Relaxed structures: SiSn

Biaxial strain was applied to SiSn in the (001) plane. Positive strain is tensile. The atoms and the rest of the lattice relaxed, so that the only stress is the imposed one.

SiSn (Imm2), -1.2% biaxial strain in the (001) plane, relaxed in PBE (VASP):
{"group": "Imm2", "cell": {"a": 4.197, "b": 4.246, "c": 18.447}, "sites": [["Si", "2a", 0, 0, 0.4068], ["Si", "2b", 0, 0.5, 0.1711], ["Si", "2b", 0, 0.5, 0.8384], ["Sn", "2a", 0, 0, 0.0892], ["Sn", "2a", 0, 0, 0.7551], ["Sn", "2b", 0, 0.5, 0.4894]]}

SiSn (Imm2), +1.2% biaxial strain in the (001) plane, relaxed in PBE (VASP):
{"group": "Imm2", "cell": {"a": 4.299, "b": 4.349, "c": 18.09}, "sites": [["Si", "2a", 0, 0, 0.4069], ["Si", "2b", 0, 0.5, 0.1712], ["Si", "2b", 0, 0.5, 0.8383], ["Sn", "2a", 0, 0, 0.0892], ["Sn", "2a", 0, 0, 0.7551], ["Sn", "2b", 0, 0.5, 0.4893]]}

SiSn (Imm2), +2.4% biaxial strain in the (001) plane, relaxed in PBE (VASP):
{"group": "Imm2", "cell": {"a": 4.35, "b": 4.4, "c": 17.905}, "sites": [["Si", "2a", 0, 0, 0.1712], ["Si", "2a", 0, 0, 0.8382], ["Si", "2b", 0, 0.5, 0.4069], ["Sn", "2a", 0, 0, 0.4893], ["Sn", "2b", 0, 0.5, 0.0892], ["Sn", "2b", 0, 0.5, 0.7552]]}

SiSn (Imm2), +2.4% biaxial strain in the (001) plane, other dimensions held, relaxed in PBE (VASP):
{"group": "Imm2", "cell": {"a": 4.35, "b": 4.4, "c": 18.268}, "sites": [["Si", "2a", 0, 0, 0.1712], ["Si", "2a", 0, 0, 0.8382], ["Si", "2b", 0, 0.5, 0.4069], ["Sn", "2a", 0, 0, 0.4893], ["Sn", "2b", 0, 0.5, 0.0892], ["Sn", "2b", 0, 0.5, 0.7551]]}
